Hexagonal ThV2H2 from first principles

ThV2H2 was derived from ThNi2H2 (P6/mmm) by replacing Ni by Cu, then replacing Cu by V.

r2SCAN: meta-GGA DFT (our DFT code), gave the structure
PBEsol: plane-wave DFT (our DFT code), relaxed for itself
PET-OMat-S: machine-learned potential, relaxed for itself
optB86b-vdW: plane-wave DFT (VASP), at the r2SCAN geometry

Computing times, on virtual CPUs of a shared Intel Xeon (Granite Rapids) server
Method | k-points | One run
r2SCAN (our DFT code) | 11×11×10 | 34 s on 1 CPU
r2SCAN (VASP) | 11×11×10 | not given
PBEsol (our DFT code) | 11×11×10 | 24 s on 1 CPU
optB86b-vdW (VASP) | 11×11×10 | not given
r2SCAN+rVV10 (our DFT code) | 11×11×10 | 18 s on 1 CPU
PET-OMat-S | n/a | under 1 s on 1 CPU
One run is the wall time to compute the 5-atom cell from scratch, at fixed geometry with those k-points, plus any analysis of its bands, orbitals and charges, which differs between methods.

The density of states is a broadened average over interpolated bands, and can be 20% or more from the value at the Fermi level itself.

The crystal is hexagonal (P6/mmm). Its primitive cell in extended XYZ format, in Å:
5
Lattice="4.3425 0 0 -2.1712 3.7607 0 0 0 3.8931" pbc="T T T"
H 0 2.507 0
H 2.171 1.254 0
V 2.171 1.254 1.947
V 0 2.507 1.947
Th 0 0 0

Property | Method and value
Formation energy (eV/atom) | r2SCAN gives 0.045, PBEsol gives −0.020, PET-OMat-S gives 0.041
Volume per atom (Å³) | r2SCAN gives 12.72, PBEsol gives 12.29, PET-OMat-S gives 12.99
Bulk modulus (GPa) | PBEsol gives 126, PET-OMat-S gives 96
Density of states at E_F (states/eV per atom) | r2SCAN gives 0.85, PBEsol gives 0.90, optB86b-vdW gives 0.99
Shear modulus (GPa) | PBEsol gives 34, PET-OMat-S gives 48
Debye temperature from elasticity (K) | PBEsol gives 281, PET-OMat-S gives 334
Highest phonon at Γ (cm⁻¹) | PBEsol gives 1038, PET-OMat-S gives 1137

It has no band gap in r2SCAN, and the states at the Fermi level are mainly V d.

At 0 K, PBEsol finds no imaginary vibration at the zone centre. In r2SCAN it is unstable against its elements.